Relaxed structures: Cs3Rb2Cl5

In Cs3Rb2Cl5, every Rb atom was replaced by Na, K, Ag or Tl. Each began in the structure of Cs3Rb2Cl5, and the atoms and the lattice relaxed within its symmetry.

Cs3K2Cl5 (P4/mmm), held on the lattice of Cs3Rb2Cl5, relaxed in PBE (Quantum ESPRESSO):
{"group": "P4/mmm", "cell": {"a": 4.123, "c": 20.651}, "sites": [["Cl", "1c", 0.5, 0.5, 0], ["Cl", "2h", 0.5, 0.5, 0.2095], ["Cl", "2h", 0.5, 0.5, 0.3947], ["Cs", "1b", 0, 0, 0.5], ["Cs", "2g", 0, 0, 0.1042], ["K", "2g", 0, 0, 0.3021]]}
